Relaxed structures: Ga6TeSe5

In Ga6TeSe5, one Ga atom in 18 (site 1 of 6) was replaced by Fe or Hg. All runs used one cell of 36 atoms, in which the atoms and the lattice relaxed.

Fe substituting for Ga (site 1 of 6) in Ga6TeSe5 (P3m1), 1 in 18, spin-polarized, relaxed in r2SCAN+D3(BJ):
{"group": "P31m", "cell": {"a": 6.612, "c": 24.151}, "sites": [["Fe", "1a", 0, 0, 0.0552], ["Ga", "1a", 0, 0, 0.9505], ["Ga", "2b", "1/3", "2/3", 0.0444], ["Ga", "2b", "1/3", "2/3", 0.9436], ["Ga", "3c", 0, 0.3333, 0.7184], ["Ga", "3c", 0, 0.3335, 0.6176], ["Ga", "3c", 0, 0.6666, 0.2887], ["Ga", "3c", 0, 0.6666, 0.389], ["Se", "1a", 0, 0, 0.5711], ["Se", "1a", 0, 0, 0.7648], ["Se", "2b", "1/3", "2/3", 0.571], ["Se", "2b", "1/3", "2/3", 0.7649], ["Se", "3c", 0, 0.3333, 0.4356], ["Se", "3c", 0, 0.6606, 0.0921], ["Se", "3c", 0, 0.6696, 0.8991], ["Te", "3c", 0, 0.3332, 0.2318]]}

Fe substituting for Ga (site 1 of 6) in Ga6TeSe5 (P3m1), 1 in 18, spin-polarized, relaxed in rVV10:
{"group": "P31m", "cell": {"a": 6.781, "c": 23.874}, "sites": [["Fe", "1a", 0, 0, 0.9422], ["Ga", "1a", 0, 0, 0.0481], ["Ga", "2b", "1/3", "2/3", 0.0581], ["Ga", "2b", "1/3", "2/3", 0.9539], ["Ga", "3c", 0, 0.3333, 0.2794], ["Ga", "3c", 0, 0.3335, 0.3834], ["Ga", "3c", 0, 0.6666, 0.7136], ["Ga", "3c", 0, 0.6666, 0.6101], ["Se", "1a", 0, 0, 0.2316], ["Se", "1a", 0, 0, 0.4314], ["Se", "2b", "1/3", "2/3", 0.2314], ["Se", "2b", "1/3", "2/3", 0.4315], ["Se", "3c", 0, 0.3333, 0.5619], ["Se", "3c", 0, 0.6672, 0.9068], ["Se", "3c", 0, 0.671, 0.1032], ["Te", "3c", 0, 0.3333, 0.7718]]}

Hg substituting for Ga (site 1 of 6) in Ga6TeSe5 (P3m1), 1 in 18, relaxed in r2SCAN+D3(BJ):
{"group": "P31m", "cell": {"a": 6.645, "c": 23.918}, "sites": [["Ga", "1a", 0, 0, 0.0612], ["Ga", "2b", "1/3", "2/3", 0.0525], ["Ga", "2b", "1/3", "2/3", 0.9496], ["Ga", "3c", 0, 0.3336, 0.6116], ["Ga", "3c", 0, 0.3336, 0.7129], ["Ga", "3c", 0, 0.6665, 0.2802], ["Ga", "3c", 0, 0.6666, 0.3819], ["Hg", "1a", 0, 0, 0.9577], ["Se", "1a", 0, 0, 0.2338], ["Se", "1a", 0, 0, 0.4286], ["Se", "2b", "1/3", "2/3", 0.2337], ["Se", "2b", "1/3", "2/3", 0.4286], ["Se", "3c", 0, 0.3412, 0.102], ["Se", "3c", 0, 0.3541, 0.9041], ["Se", "3c", 0, 0.6668, 0.5649], ["Te", "3c", 0, 0.667, 0.7702]]}

Hg substituting for Ga (site 1 of 6) in Ga6TeSe5 (P3m1), 1 in 18, relaxed in rVV10:
{"group": "P31m", "cell": {"a": 6.808, "c": 23.88}, "sites": [["Ga", "1a", 0, 0, 0.9371], ["Ga", "2b", "1/3", "2/3", 0.0509], ["Ga", "2b", "1/3", "2/3", 0.9458], ["Ga", "3c", 0, 0.3335, 0.6163], ["Ga", "3c", 0, 0.3336, 0.7203], ["Ga", "3c", 0, 0.6663, 0.3907], ["Ga", "3c", 0, 0.6663, 0.2871], ["Hg", "1a", 0, 0, 0.0436], ["Se", "1a", 0, 0, 0.5686], ["Se", "1a", 0, 0, 0.7677], ["Se", "2b", "1/3", "2/3", 0.5685], ["Se", "2b", "1/3", "2/3", 0.7679], ["Se", "3c", 0, 0.333, 0.4385], ["Se", "3c", 0, 0.6448, 0.0978], ["Se", "3c", 0, 0.6587, 0.895], ["Te", "3c", 0, 0.3328, 0.2285]]}
